Relaxed structures: PtSn

A uniaxial stress strained PtSn along [1-100]. Positive strain is tensile. The atoms and the rest of the lattice relaxed, so that the only stress is the imposed one.

PtSn (P63/mmc), -2% uniaxial strain along [1-100], relaxed in PBEsol (VASP):
{"group": "Cmcm", "cell": {"a": 4.184, "b": 7.002, "c": 5.448}, "sites": [["Pt", "4a", 0, 0, 0], ["Sn", "4c", 0, 0.3387, 0.75]]}

PtSn (P63/mmc), -1% uniaxial strain along [1-100], relaxed in PBEsol (VASP):
{"group": "Cmcm", "cell": {"a": 4.155, "b": 7.073, "c": 5.445}, "sites": [["Pt", "4a", 0, 0, 0], ["Sn", "4c", 0, 0.3361, 0.75]]}

PtSn (P63/mmc), +1% uniaxial strain along [1-100], relaxed in PBEsol (VASP):
{"group": "Cmcm", "cell": {"a": 4.096, "b": 7.216, "c": 5.436}, "sites": [["Pt", "4a", 0, 0, 0], ["Sn", "4c", 0, 0.3307, 0.25]]}

PtSn (P63/mmc), +2% uniaxial strain along [1-100], relaxed in PBEsol (VASP):
{"group": "Cmcm", "cell": {"a": 4.068, "b": 7.287, "c": 5.429}, "sites": [["Pt", "4a", 0, 0, 0], ["Sn", "4c", 0, 0.3284, 0.25]]}

PtSn (P63/mmc), +2% uniaxial strain along [1-100], other dimensions held, relaxed in PBEsol (VASP):
{"group": "Cmcm", "cell": {"a": 4.125, "b": 7.287, "c": 5.441}, "sites": [["Pt", "4a", 0, 0, 0], ["Sn", "4c", 0, 0.3305, 0.25]]}
